Relaxed structures: Al2AsSb

In Al2AsSb, one As atom in 8 was replaced by S, Sn or Te. All runs used one cell of 32 atoms, in which the atoms and the lattice relaxed.

S substituting for As in Al2AsSb (P-4m2), 1 in 8, relaxed in PBEsol (VASP):
{"group": "I-42m", "cell": {"a": 11.885, "c": 11.701}, "sites": [["Al", "8i", 0.1248, 0.1248, 0.6145], ["Al", "8i", 0.1254, 0.1254, 0.1118], ["Al", "16j", 0.1241, 0.3736, 0.3846], ["As", "2b", 0, 0, 0.5], ["As", "4c", 0, 0.5, 0], ["As", "8i", 0.2498, 0.2498, 0.499], ["S", "2a", 0, 0, 0], ["Sb", "16j", 0.001, 0.2483, 0.7523]]}

Sn substituting for As in Al2AsSb (P-4m2), 1 in 8, relaxed in PBEsol (VASP):
{"group": "I-42m", "cell": {"a": 11.913, "c": 11.909}, "sites": [["Al", "8i", 0.1226, 0.1226, 0.6166], ["Al", "8i", 0.1328, 0.1328, 0.1179], ["Al", "16j", 0.1244, 0.3754, 0.8857], ["As", "2b", 0, 0, 0.5], ["As", "4c", 0, 0.5, 0], ["As", "8i", 0.2454, 0.2454, 0.4998], ["Sb", "16j", 0.0003, 0.2517, 0.2505], ["Sn", "2a", 0, 0, 0]]}

Te substituting for As in Al2AsSb (P-4m2), 1 in 8, relaxed in PBEsol (VASP):
{"group": "I-42m", "cell": {"a": 11.976, "c": 11.77}, "sites": [["Al", "8i", 0.1232, 0.1232, 0.6149], ["Al", "8i", 0.1375, 0.1375, 0.1244], ["Al", "16j", 0.1236, 0.3754, 0.3864], ["As", "2b", 0, 0, 0.5], ["As", "4c", 0, 0.5, 0], ["As", "8i", 0.2462, 0.2462, 0.4979], ["Sb", "16j", 0.0018, 0.2521, 0.749], ["Te", "2a", 0, 0, 0]]}
